Relaxed structures: HfZrS2Se2

In HfZrS2Se2, a fraction x of the Zr atoms was replaced by Ti. Every composition used one cell of 12 atoms with 2 of these sites, and the atoms and the lattice relaxed.

HfZrS2Se2 (P1), relaxed in r2SCAN+D3(BJ) (our DFT code):
12
Lattice="-1.8537 -3.2115 6.0317 1.8531 3.213 6.0301 -3.7087 6.4255 -0.0013" pbc="T T T"
S -1.854 1.097 4.564
S -3.709 4.26 4.576
S -0.001 4.259 4.575
S -1.855 7.522 4.563
Zr 0 0.001 5.948
Hf -1.855 3.212 5.962
Se -1.854 -1.079 7.566
Se -3.709 2.152 7.567
Se -0.001 2.152 7.567
Se -1.855 5.346 7.565
Zr -1.855 3.215 11.978
Hf -3.709 6.426 11.992

HfZrS2Se2 (P1), relaxed in rVV10 (our DFT code):
12
Lattice="-1.8723 -3.2437 6.022 1.8713 3.2454 6.0203 -3.7464 6.4907 -0.0011" pbc="T T T"
S -1.873 1.105 4.534
S -3.746 4.306 4.544
S -0.001 4.305 4.544
S -1.875 7.595 4.533
Zr 0 0.002 5.931
Hf -1.874 3.245 5.945
Se -1.873 -1.088 7.585
Se -3.746 2.172 7.586
Se -0.001 2.172 7.586
Se -1.874 5.402 7.583
Zr -1.874 3.248 11.952
Hf -3.747 6.491 11.965

HfZrS2Se2 (P1), relaxed in SCAN+rVV10 (VASP):
12
Lattice="-1.8541 -3.2132 6.0467 1.8466 3.2025 6.0364 -3.7029 6.4168 -0.0056" pbc="T T T"
S -1.854 1.098 4.573
S -3.708 4.236 4.594
S -0.006 4.235 4.591
S -1.855 7.514 4.565
Zr -0.004 -0.003 5.954
Hf -1.857 3.202 5.972
Se -1.853 -1.086 7.577
Se -3.705 2.148 7.576
Se -0.003 2.147 7.574
Se -1.854 5.33 7.569
Hf -0.009 -0.012 12.016
Zr -1.859 3.2 11.993

HfZrS2Se2 (P1), relaxed in r2SCAN+rVV10 (our DFT code):
12
Lattice="-1.8548 -3.2134 6.0392 1.8542 3.215 6.0376 -3.711 6.4295 -0.0012" pbc="T T T"
S -1.855 1.098 4.57
S -3.711 4.262 4.581
S -0.001 4.262 4.581
S -1.856 7.527 4.569
Zr 0 0.002 5.956
Hf -1.856 3.214 5.97
Se -1.855 -1.08 7.576
Se -3.711 2.154 7.576
Se -0.001 2.153 7.576
Se -1.856 5.349 7.574
Zr -1.856 3.217 11.993
Hf -3.711 6.43 12.008

HfZrS2Se2 (P1), relaxed in HSE06+D3(BJ) (VASP):
12
Lattice="-1.8253 -3.1619 5.8032 1.8246 3.1634 5.8016 -3.6514 6.3261 -0.0012" pbc="T T T"
S -1.826 1.08 4.329
S -3.652 4.194 4.34
S -0.001 4.194 4.34
S -1.827 7.405 4.327
Zr 0 0.002 5.723
Hf -1.826 3.163 5.736
Se -1.826 -1.062 7.343
Se -3.652 2.119 7.343
Se -0.001 2.118 7.343
Se -1.827 5.264 7.342
Zr -1.826 3.165 11.524
Hf -3.652 6.327 11.538

HfZrS2Se2 (P1), relaxed in LDA (SIESTA):
12
Lattice="-1.818 -3.154 5.8094 1.817 3.1519 5.8058 -3.639 6.3083 -0.003" pbc="T T T"
S -1.819 1.079 4.329
S -3.639 4.177 4.343
S -0.002 4.176 4.342
S -1.821 7.386 4.326
Zr 0 -0.001 5.719
Hf -1.82 3.152 5.734
Se -1.819 -1.062 7.359
Se -3.639 2.113 7.357
Se -0.002 2.112 7.357
Se -1.821 5.246 7.356
Zr -1.82 3.152 11.525
Hf -3.64 6.305 11.54

Hf2ZrTiS4Se4 (P1), relaxed in rVV10 (our DFT code):
12
Lattice="-1.8434 -3.193 5.996 1.8434 3.1957 5.9953 -3.691 6.3912 -0.0008" pbc="T T T"
S -1.926 1.038 4.54
S -3.691 4.241 4.485
S 0.001 4.33 4.547
S -1.765 7.43 4.536
Zr -0.001 0.007 5.888
Hf -1.839 3.196 5.895
Se -1.892 -1.044 7.548
Se -3.688 2.078 7.541
Se -1.796 5.345 7.541
Se -0.004 2.14 7.566
Hf -0.006 0.004 11.897
Ti -1.849 3.211 11.952

Hf2ZrTiS4Se4 (P1), relaxed in SCAN+rVV10 (VASP):
12
Lattice="-1.8227 -3.1535 6.0198 1.82 3.1587 6.0196 -3.6463 6.3143 0.0013" pbc="T T T"
S -3.649 4.185 4.542
S -1.902 1.041 4.582
S 0.005 4.267 4.601
S -1.746 7.354 4.583
Zr -0.008 0.008 5.926
Hf -1.821 3.154 5.929
Se -1.873 -1.034 7.543
Se -3.641 2.057 7.534
Se -1.764 5.282 7.535
Se -0.005 2.123 7.563
Ti -1.846 3.163 11.98
Hf -3.646 6.322 11.967

Hf2ZrTiS4Se4 (P1), relaxed in r2SCAN+rVV10 (our DFT code):
12
Lattice="-1.8255 -3.1611 6.0096 1.8258 3.1649 6.0095 -3.6542 6.3277 -0.0003" pbc="T T T"
S -3.654 4.196 4.519
S -1.909 1.031 4.571
S 0.001 4.29 4.582
S -1.746 7.36 4.568
Zr 0.001 0.008 5.906
Hf -1.824 3.164 5.921
Se -1.877 -1.032 7.534
Se -3.652 2.062 7.529
Se -1.776 5.294 7.528
Se -0.002 2.12 7.553
Hf -0.003 0.002 11.934
Ti -1.827 3.17 11.987

Hf2ZrTiS4Se4 (P1), relaxed in HSE06+D3(BJ) (VASP):
12
Lattice="-1.7946 -3.109 5.7639 1.7956 3.1115 5.7634 -3.5923 6.2217 -0.0012" pbc="T T T"
S -1.884 1.008 4.322
S -3.593 4.126 4.268
S 0.001 4.225 4.332
S -1.711 7.233 4.315
Hf -1.792 3.111 5.677
Zr -3.588 6.228 5.665
Se -1.85 -1.013 7.292
Se -3.59 2.023 7.282
Se -0.002 2.085 7.307
Se -1.745 5.205 7.283
Hf -0.002 0 11.444
Ti -1.791 3.116 11.497

Hf2ZrTiS4Se4 (P1), relaxed in LDA (SIESTA):
12
Lattice="-1.7868 -3.099 5.776 1.7878 3.1019 5.7757 -3.5798 6.2039 -0.001" pbc="T T T"
S -1.87 1.014 4.325
S -3.579 4.111 4.276
S 0 4.206 4.339
S -1.711 7.22 4.321
Zr 0.003 0.005 5.675
Hf -1.792 3.103 5.689
Se -1.839 -1.011 7.318
Se -3.576 2.027 7.312
Se -0.003 2.079 7.337
Se -1.743 5.185 7.312
Ti -1.784 3.1 11.486
Hf -3.577 6.203 11.468

HfTiS2Se2 (P1), relaxed in r2SCAN+D3(BJ) (our DFT code):
12
Lattice="-1.7903 -3.1141 5.974 1.7939 3.1003 5.9654 -3.5899 6.2177 -0.0109" pbc="T T T"
S -3.585 4.209 4.501
S 0.002 4.208 4.502
S -1.784 7.171 4.546
S -1.781 0.954 4.556
Ti -0.036 0.004 5.917
Hf -1.787 3.103 5.859
Ti -0.039 6.22 5.907
Se -1.773 -0.998 7.478
Se -3.586 2.016 7.489
Se 0.001 2.015 7.49
Se -1.776 5.218 7.469
Hf -3.58 6.205 11.823

HfTiS2Se2 (P1), relaxed in rVV10 (our DFT code):
12
Lattice="-1.8058 -3.1555 5.9881 1.8149 3.132 5.9762 -3.6303 6.2931 -0.0176" pbc="T T T"
S -1.789 0.966 4.541
S -3.618 4.258 4.489
S 0.007 4.255 4.492
S -1.794 7.256 4.526
Ti -0.074 -0.001 5.922
Hf -1.799 3.133 5.858
Ti -0.078 6.289 5.907
Se -1.768 -1.017 7.524
Se -3.621 2.035 7.526
Se 0.004 2.033 7.529
Se -1.773 5.273 7.509
Hf -3.61 6.268 11.832

HfTiS2Se2 (P1), relaxed in SCAN+rVV10 (VASP):
12
Lattice="-1.7826 -3.1096 6.0047 1.7994 3.0958 6.0001 -3.5865 6.208 -0.015" pbc="T T T"
S -3.574 4.194 4.535
S 0.01 4.192 4.54
S -1.771 0.964 4.591
S -1.773 7.17 4.581
Ti -0.03 -0.003 5.943
Hf -1.779 3.098 5.891
Ti -0.032 6.203 5.934
Se -1.767 -0.997 7.508
Se -3.577 2.018 7.514
Se 0.007 2.017 7.519
Se -1.769 5.209 7.498
Hf -3.564 6.195 11.886

HfTiS2Se2 (P1), relaxed in LDA (SIESTA):
12
Lattice="-1.7532 -3.0533 5.7718 1.7548 3.032 5.7589 -3.5136 6.0885 -0.014" pbc="T T T"
S -1.745 0.933 4.332
S -3.513 4.117 4.278
S -0.002 4.116 4.279
S -1.748 7.02 4.318
Ti -0.03 -0.008 5.692
Hf -1.748 3.034 5.658
Se -1.735 -0.983 7.299
Se -3.516 1.978 7.311
Se -0.005 1.976 7.311
Se -1.738 5.104 7.286
Hf -3.504 6.068 11.417
Ti -1.786 3.026 11.45
